Relaxed structures: SnSSe

In a sheet of SnSSe, every Sn atom was replaced by Zr or Mo. Each began in the structure of SnSSe, and the atoms and the in-plane lattice relaxed within its symmetry.

A sheet of MoSSe, unstable to distortion according to a learned potential, relaxed in r2SCAN:
6
Lattice="3.2409 0 0 0 5.6371 0 0 0 16.2134" pbc="T T F"
Se 1.62 0.943 6.379
S 0 3.76 6.575
Mo 0 0 8.107
Mo 1.62 2.819 8.107
S 0 1.877 9.639
Se 1.62 4.694 9.835

A sheet of ZrSSe, held on the lattice of SnSSe, relaxed in r2SCAN:
6
Lattice="3.7562 0 0 0 6.4902 0 0 0 16.2434" pbc="T T F"
Se 1.878 1.075 6.52
S 0 4.332 6.729
Zr 0 0 8.122
Zr 1.878 3.245 8.122
S 0 2.158 9.514
Se 1.878 5.415 9.723
